Relaxed structures: Ga7P2As5

In Ga7P2As5, one As atom in 10 (site 3 of 5) was replaced by Ge or Se. All runs used one cell of 28 atoms, in which the atoms and the lattice relaxed.

Ga7P2As5 (Cm), relaxed in r2SCAN:
{"group": "Cm", "cell": {"a": 17.26, "b": 3.965, "c": 9.702, "beta": 111.96}, "sites": [["As", "2a", 0.1419, 0, 0.6811], ["As", "2a", 0.2114, 0.5, 0.3915], ["As", "2a", 0.2859, 0, 0.1069], ["As", "2a", 0.3601, 0.5, 0.8222], ["As", "2a", 0.4295, 0, 0.5334], ["Ga", "2a", 0.0042, 0, 0.005], ["Ga", "2a", 0.0711, 0.5, 0.7233], ["Ga", "2a", 0.1379, 0, 0.4256], ["Ga", "2a", 0.2118, 0.5, 0.1397], ["Ga", "2a", 0.2868, 0, 0.8562], ["Ga", "2a", 0.3564, 0.5, 0.5679], ["Ga", "2a", 0.4317, 0, 0.2821], ["P", "2a", 0.0716, 0.5, 0.9681], ["P", "2a", 0.4997, 0.5, 0.247]]}

Ga7P2As5 (Cm), relaxed in PBEsol:
{"group": "Cm", "cell": {"a": 17.225, "b": 3.96, "c": 9.684, "beta": 111.94}, "sites": [["As", "2a", 0.1418, 0, 0.6812], ["As", "2a", 0.2112, 0.5, 0.3915], ["As", "2a", 0.2859, 0, 0.107], ["As", "2a", 0.3603, 0.5, 0.8222], ["As", "2a", 0.4296, 0, 0.5332], ["Ga", "2a", 0.0044, 0, 0.0053], ["Ga", "2a", 0.0711, 0.5, 0.7238], ["Ga", "2a", 0.1376, 0, 0.4256], ["Ga", "2a", 0.2117, 0.5, 0.1396], ["Ga", "2a", 0.2869, 0, 0.8561], ["Ga", "2a", 0.3563, 0.5, 0.5676], ["Ga", "2a", 0.4319, 0, 0.2818], ["P", "2a", 0.0716, 0.5, 0.9684], ["P", "2a", 0.4995, 0.5, 0.2467]]}

Ga7P2As5 (Cm), relaxed in HSE06:
{"group": "Cm", "cell": {"a": 17.32, "b": 3.973, "c": 9.732, "beta": 111.99}, "sites": [["As", "2a", 0.0705, 0.5, 0.4666], ["As", "2a", 0.1399, 0, 0.1778], ["As", "2a", 0.214, 0.5, 0.8931], ["As", "2a", 0.2886, 0, 0.6086], ["As", "2a", 0.3582, 0.5, 0.319], ["Ga", "2a", 0.0682, 0.5, 0.7179], ["Ga", "2a", 0.1437, 0, 0.432], ["Ga", "2a", 0.2132, 0.5, 0.1438], ["Ga", "2a", 0.2882, 0, 0.8604], ["Ga", "2a", 0.3621, 0.5, 0.5744], ["Ga", "2a", 0.4289, 0, 0.2767], ["Ga", "2a", 0.4958, 0.5, 0.9949], ["P", "2a", 0.0003, 0, 0.753], ["P", "2a", 0.4284, 0, 0.0318]]}

Ge substituting for As (site 3 of 5) in Ga7P2As5 (Cm), 1 in 10, relaxed in r2SCAN:
28
Lattice="0.0001 -7.8673 0.0009 8.6956 -1.9669 0.0023 -3.6592 3.9327 9.012" pbc="T T T"
P 7.31 -7.867 0.279
P 7.319 -3.934 0.285
Ga 3.213 -5.939 1.292
Ga 3.215 -1.928 1.296
As 1.784 -3.934 1.6
Ge 1.742 0 1.606
Ga 6.464 -7.865 2.5
Ga 6.483 -3.936 2.503
As 5.069 -5.892 2.873
As 5.074 -1.976 2.878
Ga 0.921 -3.936 3.895
Ga 0.938 0 3.877
As -0.484 -5.905 4.222
As -0.476 -1.964 4.227
Ga 4.198 -5.905 5.171
Ga 4.199 -1.963 5.178
As 2.792 -3.935 5.479
As 2.788 0 5.486
Ga -1.461 -1.978 6.476
Ga -1.455 1.976 6.48
P 5.917 -5.902 6.79
P 5.936 -1.967 6.791
Ga 1.859 -3.928 7.746
Ga 1.875 -0.007 7.752
As 0.439 -1.96 8.035
As 0.452 1.959 8.04
Ga 4.973 -1.97 8.972
Ga 4.991 1.969 8.992

Ge substituting for As (site 3 of 5) in Ga7P2As5 (Cm), 1 in 10, relaxed in PBEsol:
28
Lattice="0 -7.8488 0.0014 8.6821 -1.9622 0.0026 -3.6533 3.9228 8.9965" pbc="T T T"
P 7.298 -7.848 0.277
P 7.309 -3.925 0.282
Ga 3.205 -5.927 1.29
Ga 3.208 -1.921 1.295
As 1.781 -3.925 1.597
Ge 1.734 0 1.603
Ga 6.457 -7.847 2.493
Ga 6.479 -3.927 2.497
As 5.062 -5.877 2.867
As 5.067 -1.973 2.872
Ga 0.922 -3.927 3.889
Ga 0.939 0 3.874
As -0.485 -5.893 4.218
As -0.475 -1.959 4.225
Ga 4.197 -5.892 5.162
Ga 4.198 -1.959 5.17
As 2.791 -3.926 5.47
As 2.786 0 5.478
Ga -1.464 -1.975 6.468
Ga -1.456 1.972 6.471
P 5.906 -5.89 6.783
P 5.927 -1.963 6.782
Ga 1.855 -3.918 7.733
Ga 1.874 -0.008 7.739
As 0.436 -1.954 8.02
As 0.45 1.953 8.026
Ga 4.978 -5.885 8.975
Ga 4.964 -1.966 8.956

Se substituting for As (site 3 of 5) in Ga7P2As5 (Cm), 1 in 10, relaxed in r2SCAN:
28
Lattice="-0.0076 -7.9808 0.0017 8.6643 -1.9869 0.0072 -3.6381 3.9849 9.0402" pbc="T T T"
P 7.306 -7.966 0.298
P 7.301 -3.991 0.292
Ga 3.216 -5.907 1.294
Ga 3.218 -2.07 1.293
As 1.748 -3.988 1.621
Se 1.772 0.004 1.609
Ga 6.421 -7.98 2.502
Ga 6.421 -3.983 2.501
As 5.052 -5.983 2.896
As 5.05 -1.987 2.899
Ga 0.922 -3.991 3.934
Ga 0.884 -0.003 4.003
As -0.487 -5.976 4.215
As -0.485 -2.006 4.215
Ga 4.181 -5.977 5.202
Ga 4.181 -1.999 5.205
As 2.789 -3.99 5.519
As 2.803 0.005 5.512
Ga -1.441 -1.992 6.493
Ga -1.436 1.984 6.49
P -2.729 -3.994 6.796
P -2.736 -0.003 6.801
Ga 1.863 -3.991 7.792
Ga 1.857 -0.001 7.784
As 0.454 -1.999 8.068
As 0.46 1.999 8.067
Ga 4.886 -5.987 8.925
Ga 4.967 -1.992 8.983

Se substituting for As (site 3 of 5) in Ga7P2As5 (Cm), 1 in 10, relaxed in PBEsol:
28
Lattice="-0.0083 -7.9699 0.0016 8.6459 -1.9835 0.0065 -3.6308 3.9793 9.0228" pbc="T T T"
P 7.294 -7.954 0.295
P 7.287 -3.985 0.288
Ga 3.204 -5.901 1.293
Ga 3.206 -2.065 1.291
As 1.736 -3.982 1.619
Se 1.766 0.004 1.606
Ga 6.408 -7.968 2.491
Ga 6.403 -3.977 2.488
As 5.042 -5.976 2.892
As 5.04 -1.982 2.894
Ga 0.918 -3.984 3.93
Ga 0.882 -0.003 3.993
As -0.488 -5.967 4.207
As -0.49 -2.004 4.204
Ga 4.175 -5.969 5.195
Ga 4.175 -1.996 5.197
As 2.786 -3.984 5.509
As 2.8 0.006 5.503
Ga -1.44 -1.988 6.48
Ga -1.435 1.98 6.477
P -2.718 -3.989 6.784
P -2.728 -0.003 6.79
Ga 1.862 -3.987 7.777
Ga 1.851 0 7.77
As 0.458 1.998 8.05
As 0.454 -1.998 8.051
Ga 4.879 -5.979 8.908
Ga 4.952 -1.988 8.961

Se substituting for As (site 3 of 5) in Ga7P2As5 (Cm), 1 in 10, relaxed in HSE06:
28
Lattice="0.0071 -8.0064 0.0038 8.6754 -2.0093 0.0123 -3.6437 4.0021 9.0426" pbc="T T T"
P 7.325 -8.005 0.303
P 7.32 -4.017 0.297
Ga 3.224 -5.925 1.299
Ga 3.217 -2.085 1.297
As 1.755 -4.008 1.624
Se 1.774 -0.002 1.608
Ga 6.438 -8.016 2.51
Ga 6.438 -4.008 2.507
As 5.068 -6.012 2.899
As 5.062 -2.01 2.899
Ga 0.93 -4.007 3.94
Ga 0.89 -0.001 4.001
As -0.476 -5.998 4.22
As -0.476 -2.015 4.22
Ga 4.203 -6.004 5.21
Ga 4.192 -2.015 5.208
As 2.804 -4.013 5.524
As 2.815 -0.003 5.511
Ga -1.436 -1.993 6.499
Ga -1.442 1.993 6.496
P -2.717 -4.004 6.803
P -2.734 -0.001 6.804
Ga 1.873 -4.009 7.8
Ga 1.868 -0.003 7.789
As 0.466 -2.007 8.073
As 0.463 1.997 8.071
Ga 4.902 -6.012 8.938
Ga 4.975 -2.008 8.994
